Relaxed structures: NaMnO2

In NaMnO2, one Na atom in 8 was replaced by Mg, Cd or Pb. All runs used one cell of 32 atoms, in which the atoms and the lattice relaxed.

NaMnO2 (P2/c), spin-polarized, relaxed in PBE:
{"group": "P2/c", "cell": {"a": 2.859, "b": 6.347, "c": 5.678, "beta": 120.03}, "sites": [["Mn", "2e", 0, 0.3773, 0.25], ["Na", "2e", 0, 0.124, 0.75], ["O", "2f", 0.5, 0.1752, 0.25], ["O", "2f", 0.5, 0.4176, 0.75]]}

Mg substituting for Na in NaMnO2 (P2/c), 1 in 8, spin-polarized, relaxed in PBE:
32
Lattice="-5.7842 0.0052 0 -0.0045 4.8509 -6.2493 0.0045 -4.8509 -6.2493" pbc="T T T"
Na -2.892 0.003 -11.735
Mg 0 0 -11.714
O -4.409 0 -10.029
O -1.376 0.005 -10.029
O -2.892 -2.43 -8.854
O 0 -2.409 -8.863
O -5.784 2.414 -8.863
O -2.892 2.435 -8.854
Mn -2.892 0.003 -8.668
Mn 0 0 -8.642
O -4.355 0.004 -7.377
O -1.43 0.002 -7.377
Na -4.336 -2.409 -7.027
Na -1.444 -2.412 -7.027
Na -4.34 2.417 -7.027
Na -1.448 2.414 -7.027
Na -2.892 0.003 -5.463
Na 0 0 -5.49
O -5.779 -2.596 -5.188
O -2.887 -2.381 -5.161
O -2.897 2.386 -5.161
O -0.005 2.601 -5.188
Mn -4.331 -2.407 -3.897
Mn -1.441 -2.407 -3.897
Mn -4.343 2.412 -3.897
Mn -1.453 2.412 -3.897
O -4.401 -0.005 -3.634
O -1.383 0.01 -3.634
Mn -2.892 0.003 -2.286
Mn 0 0 -2.295
O -4.457 0.003 -0.886
O -1.327 0.002 -0.886

Cd substituting for Na in NaMnO2 (P2/c), 1 in 8, spin-polarized, relaxed in PBE:
32
Lattice="-5.7826 0.0081 0 -0.0068 4.9081 -6.3704 0.0068 -4.9081 -6.3704" pbc="T T T"
Cd 0 0 -11.96
Na -2.891 0.004 -11.944
O -4.368 -0.006 -10.099
O -1.415 0.014 -10.099
O -2.884 -2.479 -9.032
O -5.775 -2.45 -9.042
O -2.899 2.487 -9.032
O -0.007 2.458 -9.042
Mn -2.891 0.004 -8.778
Mn 0 0 -8.755
O -4.352 0.006 -7.491
O -1.431 0.002 -7.491
Na -4.332 -2.441 -7.168
Na -1.444 -2.444 -7.168
Na -1.451 2.449 -7.168
Na -4.339 2.452 -7.168
Na -2.891 0.004 -5.582
Na 0 0 -5.602
O -0.001 -2.455 -5.253
O -5.782 2.463 -5.253
O -2.891 -2.419 -5.238
O -2.891 2.427 -5.238
Mn -4.332 -2.392 -3.958
Mn -1.451 -2.404 -3.958
Mn -4.332 2.412 -3.958
Mn -1.451 2.4 -3.958
O -4.391 -0.009 -3.741
O -1.392 0.017 -3.741
Mn -2.891 0.004 -2.413
Mn 0 0 -2.423
O -4.4 0.004 -1.05
O -1.383 0.004 -1.05

Pb substituting for Na in NaMnO2 (P2/c), 1 in 8, spin-polarized, relaxed in PBE:
32
Lattice="-5.8062 0.0144 0 -0.012 4.9504 -6.4789 0.012 -4.9504 -6.4789" pbc="T T T"
Na -2.903 0.007 -12.105
Pb 0 0 -12.138
O -4.373 -0.014 -10.182
O -1.433 0.028 -10.182
O -5.793 -2.538 -9.202
O -2.883 -2.487 -9.195
O -2.923 2.502 -9.195
O -0.013 2.552 -9.202
Mn -2.903 0.007 -8.873
Mn 0 0 -8.851
O -4.37 0.009 -7.58
O -1.437 0.005 -7.58
Na -4.331 -2.438 -7.312
Na -1.461 -2.445 -7.309
Na -4.346 2.459 -7.309
Na -1.475 2.452 -7.312
Na -2.903 0.007 -5.7
Na 0 0 -5.684
O -2.91 -2.463 -5.315
O -0.005 -2.406 -5.319
O -5.801 2.421 -5.319
O -2.896 2.477 -5.315
Mn -4.345 -2.365 -4.016
Mn -1.472 -2.388 -4.015
Mn -4.335 2.402 -4.015
Mn -1.461 2.379 -4.016
O -4.32 0.006 -3.831
O -1.486 0.009 -3.831
Mn -2.903 0.007 -2.502
Mn 0 0 -2.521
O -4.305 0.014 -1.198
O -1.501 0 -1.198
